Relaxed structures: TaAu5

One point defect at a time was put into TaAu5: Ta vacancy; Au vacancy (site 2 of 3); Au vacancy (site 3 of 3). The perfect cell has 24 atoms. Its lattice was held, and the atoms relaxed.

A neutral Ta vacancy in TaAu5 (P4/mmm), 24-atom cell, relaxed in r2SCAN:
{"group": "I4/mmm", "cell": {"a": 5.866, "c": 24.387}, "sites": [["Au", "4e", 0, 0, 0.1645], ["Au", "4e", 0, 0, 0.332], ["Au", "8f", 0.25, 0.25, 0.25], ["Au", "8g", 0, 0.5, 0.1646], ["Au", "16m", 0.2446, 0.2446, 0.0774], ["Ta", "2b", 0, 0, 0.5], ["Ta", "4c", 0, 0.5, 0]]}

A neutral Ta vacancy in TaAu5 (P4/mmm), 24-atom cell, relaxed in PBEsol:
{"group": "I4/mmm", "cell": {"a": 5.806, "c": 24.214}, "sites": [["Au", "4e", 0, 0, 0.1652], ["Au", "4e", 0, 0, 0.3329], ["Au", "8f", 0.25, 0.25, 0.25], ["Au", "8g", 0, 0.5, 0.1652], ["Au", "16m", 0.245, 0.245, 0.0783], ["Ta", "2b", 0, 0, 0.5], ["Ta", "4c", 0, 0.5, 0]]}

A neutral Au vacancy (site 2 of 3) in TaAu5 (P4/mmm), 24-atom cell, relaxed in r2SCAN:
{"group": "I4mm", "cell": {"a": 5.866, "c": 24.387}, "sites": [["Au", "2a", 0, 0, 0.3326], ["Au", "2a", 0, 0, 0.6673], ["Au", "2a", 0, 0, 0.8339], ["Au", "4b", 0, 0.5, 0.1659], ["Au", "4b", 0, 0.5, 0.3326], ["Au", "8c", 0.245, 0.245, 0.2477], ["Au", "8c", 0.2495, 0.2495, 0.0819], ["Au", "8c", 0.2499, 0.2499, 0.9201], ["Ta", "2a", 0, 0, 0.0015], ["Ta", "2a", 0, 0, 0.4999], ["Ta", "4b", 0, 0.5, 0.0014]]}

A neutral Au vacancy (site 2 of 3) in TaAu5 (P4/mmm), 24-atom cell, relaxed in PBEsol:
{"group": "I4mm", "cell": {"a": 5.806, "c": 24.214}, "sites": [["Au", "2a", 0, 0, 0.3325], ["Au", "2a", 0, 0, 0.6674], ["Au", "2a", 0, 0, 0.8334], ["Au", "4b", 0, 0.5, 0.1663], ["Au", "4b", 0, 0.5, 0.3323], ["Au", "8c", 0.2455, 0.2455, 0.2478], ["Au", "8c", 0.2493, 0.2493, 0.0825], ["Au", "8c", 0.2499, 0.2499, 0.9195], ["Ta", "2a", 0, 0, 0.0015], ["Ta", "2a", 0, 0, 0.5001], ["Ta", "4b", 0, 0.5, 0.0013]]}

A neutral Au vacancy (site 3 of 3) in TaAu5 (P4/mmm), 24-atom cell, relaxed in r2SCAN:
{"group": "I4mm", "cell": {"a": 5.866, "c": 24.387}, "sites": [["Au", "2a", 0, 0, 0.1702], ["Au", "2a", 0, 0, 0.4989], ["Au", "2a", 0, 0, 0.6706], ["Au", "2a", 0, 0, 0.8307], ["Au", "2a", 0, 0, 0.9995], ["Au", "4b", 0, 0.5, 0.1708], ["Au", "4b", 0, 0.5, 0.3313], ["Au", "4b", 0, 0.5, 0.4987], ["Au", "8c", 0.2464, 0.2464, 0.4141], ["Au", "8c", 0.2498, 0.2498, 0.5837], ["Ta", "8c", 0.2487, 0.2487, 0.2517]]}

A neutral Au vacancy (site 3 of 3) in TaAu5 (P4/mmm), 24-atom cell, relaxed in PBEsol:
{"group": "I4mm", "cell": {"a": 5.806, "c": 24.214}, "sites": [["Au", "2a", 0, 0, 0.17], ["Au", "2a", 0, 0, 0.4992], ["Au", "2a", 0, 0, 0.6698], ["Au", "2a", 0, 0, 0.8316], ["Au", "2a", 0, 0, 0.9993], ["Au", "4b", 0, 0.5, 0.1703], ["Au", "4b", 0, 0.5, 0.3317], ["Au", "4b", 0, 0.5, 0.4987], ["Au", "8c", 0.2464, 0.2464, 0.4145], ["Au", "8c", 0.2499, 0.2499, 0.0834], ["Ta", "8c", 0.2494, 0.2494, 0.2516]]}
